CaHfN2 (P4/nmm)

CaHfN2 was modelled from BaHfN2 (P4/nmm) by replacing Ba by Ca.

VASP relaxed the cell in HSE06, with PBE PAW potentials (N, Ca_sv, Hf_pv), a 520 eV cutoff, Gaussian smearing of 0.02 eV, 25% exact exchange screened at 0.2 1/Å, and energies, forces and stresses corrected to twice the k-points along each axis by r2SCAN's change. That geometry also served for HLE17 (VASP). A copy was also relaxed with r2SCAN (VASP) and the machine-learned potential PET-OMat-S.

Computing times, on virtual CPUs of a shared Intel Xeon server
Method | k-points | One run
HSE06 (VASP) | 4×4×2 | not given
r2SCAN (VASP) | 6×6×3 | not given
HLE17 (VASP) | 6×6×3 | not given
MS2 (GPAW) | 6×6×3 | 5.3 min on 4 CPUs
DD-RSH-CAM (VASP) | 3×3×2 | not given
PET-OMat-S | n/a | under 1 s on 1 CPU
One run is the wall time to compute the 8-atom cell from scratch, at fixed geometry with those k-points, plus any analysis of its bands, orbitals and charges, which differs between methods. One run of DD-RSH-CAM (VASP) leaves out the run for its permittivity. Semilocal runs correct the energies, forces and stresses of HSE06 (VASP) for a coarse k-mesh, and a single run's time leaves them out.

HLE17 is the meta-GGA TPSS with its exchange raised by a quarter and its correlation halved, for band gaps. The HSE06 k-mesh is coarse, which can put its gap about 0.05 eV off.

Tetragonal, P4/nmm (No. 129, origin choice 1), with a = 3.916 Å, c = 8.143 Å
N 2a (0, 0, 0), 2c (0, 1/2, 0.344)
Ca 2c (1/2, 0, 0.371)
Hf 2c (0, 1/2, 0.099)

Ca has 5 N at 2.32 to 2.78 Å; Hf has 5 N at 2.00 to 2.12 Å.

Property | Method and value
Band gap (eV) | HSE06 gives 2.86, r2SCAN gives 2.23, HLE17 gives 2.09
Formation energy (eV/atom) | HSE06 gives −1.530, r2SCAN gives −1.692, PET-OMat-S gives −1.486
Volume per atom (Å³) | HSE06 gives 15.61, r2SCAN gives 15.66, PET-OMat-S gives 15.91
Bulk modulus (GPa) | PET-OMat-S gives 116
Harmonic-mean hole mass (m_e) | HSE06 gives 0.62, r2SCAN gives 0.64, HLE17 gives 0.73
Shear modulus (GPa) | PET-OMat-S gives 30
Highest TO phonon at Γ (cm⁻¹) | PET-OMat-S gives 731

In HSE06 the gap is direct; the valence edge is mainly N p; the conduction edge is mainly Hf d.

A sample of this composition has been made, with a cell that fits Fm-3m (Rom et al., 2024).

At 0 K, PBEsol in the program VASP finds it unstable, with imaginary vibration at the zone centre (down to 33i cm⁻¹).